Relaxed structures: Ga5AlN6

One point defect at a time was put into Ga5AlN6: N vacancy (site 1 of 6); Cu interstitial. The perfect cell has 36 atoms. Its lattice was held, and the atoms relaxed.

A neutral N vacancy (site 1 of 6) in Ga5AlN6 (Cm), 36-atom cell, spin-polarized, relaxed in PBEsol (VASP):
35
Lattice="-1.9749 0 7.265 -5.8407 -4.7547 -0.0016 5.8407 -4.7547 0.0016" pbc="T T T"
Ga 3.125 -6.323 0.408
Ga -2.713 -4.755 0.423
Ga 3.125 -3.186 0.408
Ga 0.429 -7.934 0.819
Ga 0.435 -4.755 0.8
Ga 0.429 -1.576 0.819
N 0.313 -6.333 1.95
N -5.523 -4.755 1.953
N 0.313 -3.177 1.95
N -2.469 -7.945 2.349
N -2.469 -1.564 2.349
N -2.46 -4.755 2.352
Ga -1.441 -6.343 2.832
Ga 4.418 -4.755 2.847
Ga -1.441 -3.166 2.832
Al 1.696 -6.348 3.248
Al -4.141 -4.755 3.248
Al 1.696 -3.162 3.248
N -4.243 -6.351 4.299
N -4.243 -3.159 4.299
N -1.124 -6.354 4.74
N -6.904 -4.755 4.743
N -1.124 -3.156 4.74
Ga -0.069 -4.755 5.138
Ga -0.113 -7.919 5.256
Ga -0.113 -1.59 5.256
Ga 2.989 -4.755 5.569
Ga -2.836 -6.349 5.659
Ga -2.836 -3.161 5.659
N -2.972 -7.937 6.766
N -2.976 -4.755 6.764
N -2.972 -1.573 6.766
N 0.166 -4.755 7.104
N -5.669 -6.343 7.169
N -5.669 -3.166 7.169

A neutral Cu interstitial in Ga5AlN6 (Cm), 36-atom cell, relaxed in PBEsol (VASP):
37
Lattice="-1.9749 0 7.265 -5.8407 -4.7547 -0.0016 5.8407 -4.7547 0.0016" pbc="T T T"
Ga -2.734 -4.755 0.426
Ga 3.107 -3.169 0.428
Ga 3.091 -6.34 0.468
Ga 0.399 -7.937 0.844
Ga 0.399 -4.742 0.844
Ga 0.46 -1.585 0.86
N 0.273 -6.34 1.929
N -5.541 -4.759 1.966
N 0.3 -3.165 1.968
N -2.461 -7.922 2.343
N -2.461 -4.758 2.343
N -2.436 -1.585 2.341
Ga -1.455 -6.34 2.83
Ga 4.398 -4.745 2.822
Ga -1.443 -3.179 2.82
Al 1.707 -6.34 3.099
Al -4.138 -4.772 3.227
Al 1.702 -3.152 3.229
N 1.61 -4.73 4.228
N -4.231 -3.195 4.226
N -4.267 -6.34 4.284
N -1.178 -6.34 4.74
N -6.95 -4.77 4.725
N -1.109 -3.155 4.726
Ga -0.187 -7.952 5.249
Ga -0.187 -4.727 5.249
Ga -0.113 -1.585 5.252
Cu 1.511 -6.34 5.407
Ga -2.883 -6.34 5.652
Ga 3.091 -4.659 5.68
Ga -2.75 -3.265 5.678
N -2.991 -7.9 6.789
N -2.991 -4.779 6.789
N -2.91 -1.585 6.813
N -5.671 -6.34 7.159
N 0.128 -4.733 7.186
N -5.713 -3.191 7.185
